Relaxed structures: MnPtSb

In MnPtSb, every Mn atom was replaced by Mg, Sc, Y or Re. Each began in the structure of MnPtSb, and the atoms and the lattice relaxed within its symmetry.

MnPtSb (F-43m), spin-polarized, relaxed in AM05 (VASP):
{"group": "F-43m", "cell": {"a": 6.134}, "sites": [["Mn", "4b", 0, 0, 0.5], ["Pt", "4d", 0.25, 0.25, 0.75], ["Sb", "4a", 0, 0, 0]]}

MnPtSb (F-43m), spin-polarized, relaxed in LDA (SIESTA):
{"group": "F-43m", "cell": {"a": 6.116}, "sites": [["Mn", "4b", 0, 0, 0.5], ["Pt", "4d", 0.25, 0.25, 0.75], ["Sb", "4a", 0, 0, 0]]}

MgPtSb (F-43m), relaxed in AM05 (VASP):
{"group": "F-43m", "cell": {"a": 6.271}, "sites": [["Mg", "4b", 0, 0, 0.5], ["Pt", "4d", 0.25, 0.25, 0.75], ["Sb", "4a", 0, 0, 0]]}

MgPtSb (F-43m), relaxed in LDA (SIESTA):
{"group": "F-43m", "cell": {"a": 6.268}, "sites": [["Mg", "4b", 0, 0, 0.5], ["Pt", "4d", 0.25, 0.25, 0.75], ["Sb", "4a", 0, 0, 0]]}

ScPtSb (F-43m), relaxed in AM05 (VASP):
{"group": "F-43m", "cell": {"a": 6.308}, "sites": [["Pt", "4d", 0.25, 0.25, 0.75], ["Sb", "4a", 0, 0, 0], ["Sc", "4b", 0, 0, 0.5]]}

YPtSb (F-43m), relaxed in AM05 (VASP):
{"group": "F-43m", "cell": {"a": 6.525}, "sites": [["Pt", "4d", 0.25, 0.25, 0.75], ["Sb", "4a", 0, 0, 0], ["Y", "4b", 0, 0, 0.5]]}

YPtSb (F-43m), relaxed in LDA (SIESTA):
{"group": "F-43m", "cell": {"a": 6.498}, "sites": [["Pt", "4d", 0.25, 0.25, 0.75], ["Sb", "4a", 0, 0, 0], ["Y", "4b", 0, 0, 0.5]]}

RePtSb (F-43m), spin-polarized, unstable to distortion according to a learned potential, relaxed in AM05 (VASP):
{"group": "F-43m", "cell": {"a": 6.139}, "sites": [["Pt", "4d", 0.25, 0.25, 0.75], ["Re", "4b", 0, 0, 0.5], ["Sb", "4a", 0, 0, 0]]}

RePtSb (F-43m), spin-polarized, unstable to distortion according to a learned potential, relaxed in LDA (SIESTA) (doubtful):
{"group": "F-43m", "cell": {"a": 6.137}, "sites": [["Pt", "4d", 0.25, 0.25, 0.75], ["Re", "4b", 0, 0, 0.5], ["Sb", "4a", 0, 0, 0]]}

RePtSb (F-43m), held on the lattice of MnPtSb, spin-polarized, relaxed in PBEsol (GPAW):
{"group": "F-43m", "cell": {"a": 6.141}, "sites": [["Pt", "4d", 0.25, 0.25, 0.75], ["Re", "4b", 0, 0, 0.5], ["Sb", "4a", 0, 0, 0]]}

RePtSb (F-43m), held on the lattice of MnPtSb, spin-polarized, relaxed in AM05 (VASP):
{"group": "F-43m", "cell": {"a": 6.134}, "sites": [["Pt", "4d", 0.25, 0.25, 0.75], ["Re", "4b", 0, 0, 0.5], ["Sb", "4a", 0, 0, 0]]}

RePtSb (F-43m), held on the lattice of MnPtSb, spin-polarized, relaxed in r2SCAN (VASP) (doubtful):
{"group": "F-43m", "cell": {"a": 6.213}, "sites": [["Pt", "4d", 0.25, 0.25, 0.75], ["Re", "4b", 0, 0, 0.5], ["Sb", "4a", 0, 0, 0]]}

RePtSb (F-43m), held on the lattice of MnPtSb, spin-polarized, relaxed in LDA (SIESTA) (doubtful):
{"group": "F-43m", "cell": {"a": 6.116}, "sites": [["Pt", "4d", 0.25, 0.25, 0.75], ["Re", "4b", 0, 0, 0.5], ["Sb", "4a", 0, 0, 0]]}
